Relaxed structures: SrPd5Bi2

Films of SrPd5Bi2 with (001) faces were cut to different thicknesses. Each has the bulk's composition, and bare surfaces. Indices refer to the conventional cell of the ordered crystal (Immm). The in-plane lattice was held at the bulk's, and all atoms relaxed.

SrPd5Bi2 (Immm), relaxed in PBEsol:
{"group": "Immm", "cell": {"a": 4.15, "b": 6.977, "c": 11.492}, "sites": [["Bi", "4j", 0, 0.5, 0.237], ["Pd", "2d", 0, 0.5, 0], ["Pd", "8l", 0, 0.1954, 0.3796], ["Sr", "2a", 0, 0, 0]]}

The (001) surface of SrPd5Bi2 (Immm), 5.7 Å film, relaxed in r2SCAN:
8
Lattice="7.0303 0 0 0 4.2391 0 0 0 18.4466" pbc="T T F"
Bi 0 2.12 6.545
Pd 1.342 0 7.88
Pd 5.688 0 7.88
Pd 0 2.12 9.223
Sr 3.515 2.12 9.223
Pd 1.342 0 10.567
Pd 5.688 0 10.567
Bi 0 2.12 11.902

The (001) surface of SrPd5Bi2 (Immm), 5.7 Å film, relaxed in PBEsol:
8
Lattice="6.9778 0 0 0 4.15 0 0 0 18.4466" pbc="T T F"
Bi 0 2.075 6.543
Pd 1.339 0 7.888
Pd 5.639 0 7.888
Pd 0 2.075 9.223
Sr 3.489 2.075 9.223
Pd 1.339 0 10.559
Pd 5.639 0 10.559
Bi 0 2.075 11.904

The (001) surface of SrPd5Bi2 (Immm), 11.5 Å film, relaxed in r2SCAN:
16
Lattice="7.0303 0 0 0 4.2391 0 0 0 24.1885" pbc="T T F"
Bi 0 2.12 6.556
Pd 1.342 0 7.871
Pd 5.688 0 7.871
Sr 3.515 2.12 8.962
Pd 0 2.12 9.249
Pd 1.374 0 10.598
Pd 5.656 0 10.598
Bi 0 2.12 11.991
Bi 3.515 0 12.198
Pd 2.141 2.12 13.591
Pd 4.889 2.12 13.591
Pd 3.515 0 14.939
Sr 0 0 15.227
Pd 2.173 2.12 16.318
Pd 4.857 2.12 16.318
Bi 3.515 0 17.633

The (001) surface of SrPd5Bi2 (Immm), 11.5 Å film, relaxed in PBEsol:
16
Lattice="6.9778 0 0 0 4.15 0 0 0 24.1885" pbc="T T F"
Bi 0 2.075 6.551
Pd 1.339 0 7.877
Pd 5.639 0 7.877
Sr 3.489 2.075 8.988
Pd 0 2.075 9.25
Pd 1.368 0 10.586
Pd 5.61 0 10.586
Bi 0 2.075 11.989
Bi 3.489 0 12.199
Pd 2.121 2.075 13.603
Pd 4.857 2.075 13.603
Pd 3.489 0 14.939
Sr 0 0 15.2
Pd 2.15 2.075 16.311
Pd 4.828 2.075 16.311
Bi 3.489 0 17.637

The (001) surface of SrPd5Bi2 (Immm), 17.2 Å film, relaxed in r2SCAN:
24
Lattice="7.0303 0 0 0 4.2391 0 0 0 29.9304" pbc="T T F"
Bi 0 2.12 6.564
Pd 1.343 0 7.868
Pd 5.687 0 7.868
Sr 3.515 2.12 8.963
Pd 0 2.12 9.238
Pd 1.378 0 10.607
Pd 5.652 0 10.607
Bi 0 2.12 11.957
Bi 3.515 0 12.228
Pd 2.151 2.12 13.573
Pd 4.879 2.12 13.573
Sr 0 0 14.965
Pd 3.515 0 14.965
Pd 2.151 2.12 16.357
Pd 4.879 2.12 16.357
Bi 3.515 0 17.703
Bi 0 2.12 17.973
Pd 1.378 0 19.323
Pd 5.652 0 19.323
Pd 0 2.12 20.693
Sr 3.515 2.12 20.967
Pd 1.343 0 22.062
Pd 5.687 0 22.062
Bi 0 2.12 23.366

The (001) surface of SrPd5Bi2 (Immm), 17.2 Å film, relaxed in PBEsol:
24
Lattice="6.9778 0 0 0 4.15 0 0 0 29.9304" pbc="T T F"
Bi 0 2.075 6.558
Pd 1.34 0 7.876
Pd 5.638 0 7.876
Sr 3.489 2.075 8.996
Pd 0 2.075 9.24
Pd 1.371 0 10.593
Pd 5.607 0 10.593
Bi 0 2.075 11.961
Bi 3.489 0 12.222
Pd 2.131 2.075 13.587
Pd 4.847 2.075 13.587
Sr 0 0 14.965
Pd 3.489 0 14.965
Pd 2.131 2.075 16.344
Pd 4.847 2.075 16.344
Bi 3.489 0 17.709
Bi 0 2.075 17.969
Pd 1.371 0 19.337
Pd 5.607 0 19.337
Pd 0 2.075 20.691
Sr 3.489 2.075 20.934
Pd 1.34 0 22.054
Pd 5.638 0 22.054
Bi 0 2.075 23.373
